Ca2PdCuN2 (Pmmm)

This crystal was built from Ca2IrCuN2 (Pmmm) by replacing Ir by Pd.

Method
Our DFT code relaxed the cell in r2SCAN, with our DFT code's soft PAW datasets, plane waves to 500 eV, Gaussian smearing of 0.1 eV. A copy was also relaxed with PBEsol (our DFT code).

Computing times, on virtual CPUs of a shared Intel Xeon server
Method | k-points | One run
r2SCAN (our DFT code) | 10×10×5 | 86 s on 1 CPU
PBEsol (our DFT code) | 10×10×5 | 59 s on 1 CPU
MS1 (VASP) | 10×10×5 | not given
r2SCAN (our DFT code, second run) | 10×10×5 | 45 s on 1 CPU
HSE06 (our DFT code) | 8×8×4 | 2 min on 2 CPUs
PBEsol+DMFT (w2dynamics) | 10×10×6 | not given
One run is the wall time to compute the 6-atom cell from scratch, at fixed geometry with those k-points, plus any analysis of its bands, orbitals and charges, which differs between methods. DMFT's k-points and times are for primitive cells, which can have fewer atoms, and one run covers its bands and all the iterations of its loop.

The plasma energy is the unscreened one, from the bands' slopes on the Fermi surface, which was sampled on a fine grid of its own, and not on the k-mesh. It is not the plasmon's energy, which is shifted by transitions between bands. Among metals that have been measured, Drude fits to optical data mostly come within 10% of such values for simple and noble metals. They are up to about 40% lower for transition metals and their compounds, and lower still for strongly correlated ones. The mean over directions is a root mean square. The product ρλ of resistivity and mean free path follows from the Fermi surface alone, which was sampled on a fine grid of its own, and not on the k-mesh. It assumes one mean free path λ for all electrons, and gives neither ρ nor λ by itself. The smaller it is, the less resistivity a thin film's or wire's surfaces add. As a guide to real films it is rough: among metals that have been measured, fits to resistivity against thickness match it for some, and are larger for most, at times tenfold. The mean over directions is a harmonic one.

Structure
Orthorhombic, Pmmm (No. 47), with a = 3.664 Å, b = 3.814 Å, c = 6.817 Å
N 1e (0, 1/2, 0), 1d (1/2, 0, 1/2)
Ca 2q (0, 0, 0.246)
Cu 1f (1/2, 1/2, 0)
Pd 1h (1/2, 1/2, 1/2)

Properties
Formation energy (eV/atom): r2SCAN gives −0.639, PBEsol gives −0.608
Volume per atom (Å³): r2SCAN gives 15.88, PBEsol gives 15.53
Drude plasma energy (mean over directions), in eV: r2SCAN gives 3.40, PBEsol gives 3.35
Resistivity times mean free path, ρλ (mean over directions), in 10⁻¹⁶ Ω m²: r2SCAN gives 21.9, PBEsol gives 21.6

It has no band gap in r2SCAN, and the states at the Fermi level are mainly N p and Pd d. It has none in HSE06 either. Dynamical mean-field theory (PBEsol+DMFT in w2dynamics; U = 5.2 eV and J = 0.7 eV on Pd d; a static U of 6 eV on N p) describes the paramagnet at 600 K. Such results depend on U and J, and some true Mott insulators stay metals. The paramagnet is a Fermi liquid. It has a mass enhancement of 1.0 and no large unscreened d moment.

Stability
At 0 K, PBEsol finds no imaginary vibration in a supercell of 192 atoms.